Crystal record: Ca5Pb4Al (P4/mmm)

This crystal was built from Ca5Mg4Al (P4/mmm) by replacing Mg by Pb.

How was it computed?
Structure relaxed by r2SCAN in our DFT code. Relaxed separately: the hybrid HSE06 (our DFT code), PBEsol (our DFT code) and the machine-learned potential PET-OMAD-S.

Computing times, on virtual CPUs of a shared AMD EPYC server
Method | k-points | One run
r2SCAN (our DFT code) | 9×9×2 | 75 s on 1 CPU
PBEsol (our DFT code) | 9×9×2 | 48 s on 1 CPU
r2SCAN+SOC (our DFT code) | 9×9×2 | 1.8 min on 2 CPUs
r2SCAN-L (VASP) | 9×9×2 | not given
M06-SX (VASP) | 8×8×2 | not given
HSE06 (our DFT code) | 9×9×2 | 1.7 min on 8 CPUs
PET-OMAD-S | n/a | under 1 s on 1 CPU
One run is the wall time to compute the 10-atom cell from scratch, at fixed geometry with those k-points, plus any analysis of its bands, orbitals and charges, which differs between methods. M06-SX (VASP) takes its exact exchange from every second k-point along each axis.

r2SCAN: This metal's shear constants change too much with the k-mesh or smearing to give. HSE06 tends to make a metal's bands too wide and its moments too large, so a GGA is often nearer to measurement. The density of states is a broadened average over interpolated bands, and can be 20% or more from the value at the Fermi level itself.

Where are the atoms?
Tetragonal, P4/mmm (No. 123), with a = 3.734 Å, c = 20.742 Å
Pb 2h (1/2, 1/2, 0.1063), 2h (1/2, 1/2, 0.3154)
Al 1d (1/2, 1/2, 1/2)
Ca 1a (0, 0, 0), 2g (0, 0, 0.2109), 2g (0, 0, 0.4126)

What does the calculation predict?
Property | r2SCAN | HSE06 | PBEsol | PET-OMAD-S
Formation energy (eV/atom) | −0.563 | −0.488 | −0.498 | −0.489
Volume per atom (Å³) | 28.91 | 29.25 | 28.04 | 28.12
Bulk modulus (GPa) | 39 | n/a | 39 | 34
Density of states at E_F (states/eV per atom) | 0.36 | 0.33 | 0.39 | n/a
Shear modulus (GPa) | n/a | n/a | 17 | 13
Debye temperature from elasticity (K) | n/a | n/a | 180 | 156
Highest phonon at Γ (cm⁻¹) | n/a | n/a | 226 | 215

It has no band gap in r2SCAN. It has none in M06-SX or HSE06 either.

What is known of its stability?
At 0 K, PBEsol finds no imaginary vibration at the zone centre, though PET-OMAD-S finds it unstable, with imaginary vibration in a supercell of 40 atoms (down to 39i cm⁻¹).